Ho3Bi3V2O14 (R-3m)

The starting structure is that of Pr3Mn2Sb3O14 (R-3m), with Pr replaced by Ho, Mn replaced by V, and Sb replaced by Bi.

VASP relaxed the atoms and the lattice in PBE+U, with PBE PAW potentials (O, V_pv, Ho_3, Bi), a 520 eV cutoff, Gaussian smearing of 0.05 eV, U = 3.25 eV on V d and 4×4×4 k-points along the computed cell's own vectors. r2SCAN was run once at that geometry, with no U, from the same starting spins. The spins are collinear and spin–orbit coupling is left out, so no moment has an orbital part. An atom's moment is the part within a sphere round it, so the atoms' moments needn't add up to the cell's. In a test, such moments on V to Ni lay typically 0.2 to 0.4 μB from measured ordered moments. In a test, a search of spin orders like the one below ended with antiparallel spins for three in four known antiferromagnets, and with parallel ones for seven in eight ferromagnets.

Computing times, on virtual CPUs of a shared Intel Xeon server
Method | k-points | Work | Runs | Total CPU time
PBE+U (VASP) | 4×4×4 | 1 cell of 22 atoms, relaxed | 6 | 4.8 h
r2SCAN (VASP) | 4×4×4 | 1 cell of 22 atoms, fixed geometry | 1 | 74 min
A total includes any relaxation, mostly from another method's geometry, and further runs for band edges, spin states, other properties or references, whose cells and meshes can differ.

A machine-learned potential finds that the relaxed structure, once disturbed, distorts and gains about 182 meV per atom or more. The 4f electrons of Ho are frozen in the core, as in Ho³⁺, so no computed moment includes theirs. By Hund's rules the free ion has 10 μB, from spin and orbit together, and a crystal's field can lower that. In a metal, r2SCAN tends to overstate moments. The PBE+U formation energy is against the pure elements, each relaxed by the same method but with no U on V. It includes the fitted corrections of Wang et al. (2021) that the Materials Project uses: −0.687 eV for each O and −1.700 eV for each V. In a test on known compounds, such values lay typically 0.05 eV per atom from measured enthalpies, and over 0.18 in one case of ten. It doesn't show whether the crystal is stable against other compounds.

The crystal is trigonal (R-3m). Its 22-atom cell in POSCAR format:
Ho3Bi3V2O14
1.0
3.6803 2.1248 6.3293
-3.6803 2.1248 6.3293
0 -4.2497 6.3293
O V Ho Bi
14 2 3 3
Direct
0.632 0.632 0.632
0.368 0.368 0.368
0.375 0.8744 0.375
0.375 0.375 0.8744
0.8744 0.375 0.375
0.625 0.1256 0.625
0.625 0.625 0.1256
0.1256 0.625 0.625
0.917 0.3172 0.917
0.917 0.917 0.3172
0.3172 0.917 0.917
0.083 0.6828 0.083
0.083 0.083 0.6828
0.6828 0.083 0.083
0 0 0
0.5 0.5 0.5
0.5 0.5 0
0 0.5 0.5
0.5 0 0.5
0 0 0.5
0.5 0 0
0 0.5 0

Spin moments in μB, without the 4f electrons of Ho, in the same order of atoms:
PBE+U: −0.04 −0.04 −0.20 −0.20 −0.20 −0.20 −0.20 −0.20 −0.15 −0.15 −0.15 −0.15 −0.15 −0.15 0.81 1.90 0.00 0.00 0.00 −0.10 −0.10 −0.10
r2SCAN: −0.04 −0.04 −0.19 −0.19 −0.19 −0.19 −0.19 −0.19 −0.12 −0.12 −0.12 −0.12 −0.12 −0.12 0.44 1.80 0.01 0.01 0.01 −0.07 −0.07 −0.07

Property | Method and value
Net spin moment of the 22-atom cell, without the 4f electrons of Ho | PBE+U gives 0.03 μB, r2SCAN gives 0.01 μB
Formation energy | PBE+U gives −2.469 eV/atom
Volume | PBE+U gives 13.50 Å³ per atom

In PBE+U the state given has parallel spins, and no gap or one of under 0.1 eV. Its spins started with sizes of 3 μB on V. The crystal was first relaxed from a start with parallel spins, and one other pattern of signs was then tried at that geometry. The first state is the one given. The other had antiparallel spins that don't cancel, with a net moment of 0.41 μB for this cell, and lay 71 meV per atom of V above it. An order that wasn't tried may lie lower. The relaxation kept the symmetry of the atoms and their starting spins. Any distortions of under 0.02 Å were then averaged out.